Crystal record: Ge2FeVO6 (C2/c)

The starting structure is that of FeGeO3 (C2/c), with the Fe on one of its sites replaced by V.

VASP relaxed the atoms and the lattice in PBE+U, with PBE PAW potentials (O, V_pv, Fe_pv, Ge_d), a 520 eV cutoff, Gaussian smearing of 0.05 eV, U = 3.25 eV on V d, U = 5.3 eV on Fe d and 4×4×5 k-points along the computed cell's own vectors. r2SCAN was run once at that geometry, with no U, from the same starting spins. The spins are collinear and spin–orbit coupling is left out, so no moment has an orbital part. An atom's moment is the part within a sphere round it, so the atoms' moments needn't add up to the cell's. In a test, such moments on V to Ni lay typically 0.2 to 0.4 μB from measured ordered moments. In a test, a search of spin orders like the one below ended with antiparallel spins for three in four known antiferromagnets, and with parallel ones for seven in eight ferromagnets.

Computing times, on virtual CPUs of a shared server
Method | k-points | Work | Runs | Total CPU time
PBE+U (VASP) | 4×4×5 | 1 cell of 20 atoms, relaxed | 7 | 4.2 h
r2SCAN (VASP) | 4×4×5 | 1 cell of 20 atoms, fixed geometry | 1 | 64 min
A total includes any relaxation, mostly from another method's geometry, and further runs for band edges, spin states, other properties or references, whose cells and meshes can differ.

The PBE+U formation energy is against the pure elements, each relaxed by the same method but with no U on V or Fe. It includes the fitted corrections of Wang et al. (2021) that the Materials Project uses: −0.687 eV for each O, −1.700 eV for each V and −2.256 eV for each Fe. In a test on known compounds, such values lay typically 0.05 eV per atom from measured enthalpies, and over 0.18 in one case of ten. It doesn't show whether the crystal is stable against other compounds.

The crystal is monoclinic (C2/c). Its 20-atom cell in fractional coordinates:
a, b, c = 6.825, 6.825, 5.265 Å; α, β, γ = 98.58°, 98.58°, 85.89°
O 0.7893 0.9705 0.8594
O 0.0295 0.2107 0.6406
O 0.2107 0.0295 0.1406
O 0.9705 0.7893 0.3594
O 0.3768 0.8566 0.6188
O 0.1434 0.6232 0.8812
O 0.6232 0.1434 0.3812
O 0.8566 0.3768 0.1188
O 0.5752 0.7075 0.0885
O 0.2925 0.4248 0.4115
O 0.4248 0.2925 0.9115
O 0.7075 0.5752 0.5885
V 0.0907 0.9093 0.75
V 0.9093 0.0907 0.25
Fe 0.7294 0.2706 0.75
Fe 0.2706 0.7294 0.25
Ge 0.6065 0.7916 0.7848
Ge 0.2084 0.3935 0.7152
Ge 0.3935 0.2084 0.2152
Ge 0.7916 0.6065 0.2848

Spin moments in μB, in the same order of atoms:
PBE+U: 0.02 0.02 −0.02 −0.02 −0.02 −0.02 0.02 0.02 −0.01 −0.01 0.01 0.01 2.66 −2.66 3.74 −3.74 0.00 0.00 0.00 0.00
r2SCAN: 0.03 0.03 −0.03 −0.03 −0.04 −0.04 0.04 0.04 −0.02 −0.02 0.02 0.02 2.54 −2.54 3.60 −3.60 0.00 0.00 0.00 0.00

Property | Method and value
Net spin moment of the 20-atom cell | PBE+U gives 0.00 μB, r2SCAN gives 0.01 μB
Formation energy | PBE+U gives −2.042 eV/atom
Volume | PBE+U gives 11.98 Å³ per atom

In PBE+U the state given has antiparallel spins that cancel, and a gap at the computed k-points. Its spins started with sizes of 3 μB on V and 5 μB on Fe. The crystal was first relaxed from a start with parallel spins, and two other patterns of signs were then tried at that geometry. The lower lay 50 meV per atom of Fe or V below the first state, so it was relaxed in its turn and is the one given. The first had parallel spins, with a net moment of 13.99 μB for this cell. An order that wasn't tried may lie lower. The relaxation kept the symmetry of the atoms and their starting spins. Any distortions of under 0.02 Å were then averaged out.